Relaxed structures: GaAlNAs

Films of GaAlNAs with (11-20) faces were cut to different thicknesses. Each has the bulk's composition, and bare surfaces. Indices refer to the conventional cell of the ordered crystal (R3m). The in-plane lattice was held at the bulk's, and all atoms relaxed.

The (11-20) surface of GaAlNAs (R3m), 3.5 Å film, relaxed in PBEsol (Quantum ESPRESSO):
8
Lattice="6.3646 0.0007 0 -1.9265 5.7499 0 0 0 14.7505" pbc="T T F"
As 5.144 0.845 5.944
N 1.003 3.716 7.018
Al 1.338 5.496 7.131
Ga -0.681 2.881 7.151
Ga 0.282 0.007 7.599
Al 2.301 2.621 7.619
N 1.966 0.841 7.732
As 4.181 3.72 8.807

The (11-20) surface of GaAlNAs (R3m), 5.3 Å film, relaxed in PBEsol (Quantum ESPRESSO):
12
Lattice="6.3646 0.0007 0 -1.9265 5.7499 0 0 0 16.501" pbc="T T F"
As 5.392 0.589 5.982
Ga -0.633 2.879 6.58
N 1.035 3.726 6.769
Al 1.229 5.546 6.89
Ga 0.115 0.276 8.25
N 2.128 0.809 8.25
Al 1.868 2.849 8.25
As 4.18 3.653 8.25
Al 1.229 5.546 9.611
N 1.035 3.726 9.732
Ga -0.633 2.879 9.92
As 5.392 0.589 10.519

The (11-20) surface of GaAlNAs (R3m), 7.0 Å film, relaxed in PBEsol (Quantum ESPRESSO):
16
Lattice="6.3646 0.0007 0 -1.9265 5.7499 0 0 0 18.2515" pbc="T T F"
As 5.355 0.616 5.796
Ga -0.607 2.816 6.667
N 1.023 3.735 6.982
Al 1.335 5.553 7.033
Ga 0.188 0.206 7.939
N 2.11 0.783 8.213
Al 1.886 2.792 8.327
As 4.244 3.625 8.327
As 5.207 0.75 9.925
Al 0.923 5.667 9.924
N 1.146 3.658 10.039
Ga -0.775 3.081 10.312
Al 2.298 2.678 11.218
N 1.986 0.86 11.269
Ga -1.57 5.691 11.584
As 4.392 3.491 12.455
